Relaxed structures: Ti2NbTa2C5

One point defect at a time was put into Ti2NbTa2C5: C vacancy (next to 1 Nb, 2 Ta and 3 Ti); Ti vacancy. The perfect cell has 30 atoms. Its lattice was held, and the atoms relaxed.

Ti2NbTa2C5 (C2/m), relaxed in PBE (VASP):
{"group": "C2/m", "cell": {"a": 9.886, "b": 4.436, "c": 6.992, "beta": 134.98}, "sites": [["C", "2a", 0, 0, 0], ["C", "4i", 0.1025, 0.5, 0.8022], ["C", "4i", 0.1953, 0, 0.5958], ["Nb", "2b", 0, 0.5, 0], ["Ta", "4i", 0.2008, 0.5, 0.6034], ["Ti", "4i", 0.1012, 0, 0.8]]}

A neutral C vacancy (next to 1 Nb, 2 Ta and 3 Ti) in Ti2NbTa2C5 (C2/m), 30-atom cell, relaxed in PBE (VASP):
29
Lattice="-4.9426 0 -4.9453 4.9439 0 -4.9465 4.9432 -6.6538 -0.0006" pbc="T T T"
C 0.006 0 -9.879
C 1.993 -2.21 -8.923
Ta -0.982 0 -8.015
C 3.925 -4.444 -7.887
C 1.014 0 -6.956
C 1.026 -4.444 -6.942
Ta 5.908 -4.434 -6.907
Ta 0.964 -2.22 -6.907
Ti 2.954 -4.322 -5.938
Ti -1.989 -2.332 -5.937
C 2.952 -2.242 -5.928
Ti 2.957 0 -5.933
C 4.932 -4.446 -4.953
C -0.011 -2.208 -4.953
Nb 0.036 -4.433 -4.949
Nb 4.98 -2.221 -4.95
Nb 0.114 0 -4.921
C 1.993 -4.444 -3.977
C 1.98 0 -3.969
Ti 6.938 -4.431 -3.928
Ti 1.994 -2.223 -3.927
Ti -2.98 0 -3.844
Ta 3.941 -4.43 -3.015
Ta -1.003 -2.224 -3.014
C 3.924 -2.21 -2.941
C -0.997 0 -2.948
C 1.025 -2.21 -1.996
Ta 0.897 0 -1.986
C 2.952 -4.412 -0.982

A neutral Ti vacancy in Ti2NbTa2C5 (C2/m), 30-atom cell, relaxed in PBE (VASP):
29
Lattice="-4.9426 0 -4.9453 4.9439 0 -4.9465 4.9432 -6.6538 -0.0006" pbc="T T T"
C 1.996 -2.201 -8.902
Ta -1.056 0 -7.998
C 3.926 -4.447 -7.906
C 0.971 0 -6.964
Ta 5.971 -4.457 -6.907
C 1.004 -4.442 -6.933
Ta 1.028 -2.197 -6.906
Ti 2.959 -4.488 -5.935
C 2.959 -2.306 -5.931
Ti -1.984 -2.166 -5.934
C -1.992 0 -5.928
Nb 0.079 0 -5.001
Nb -0.025 -4.452 -4.946
C 4.956 -4.448 -4.949
C 0.012 -2.205 -4.949
Nb 4.919 -2.202 -4.947
C -4.907 0 -4.918
C 1.996 -4.453 -3.956
Ti 6.93 -4.452 -3.978
Ti 1.987 -2.201 -3.977
Ti -2.911 0 -3.9
C 1.954 0 -3.92
Ta 3.945 -4.459 -2.959
Ta -0.998 -2.195 -2.958
C 3.925 -2.207 -2.96
C -0.982 0 -2.993
C 1.004 -2.211 -1.987
Ta 0.927 0 -1.92
C 2.959 -4.348 -0.985
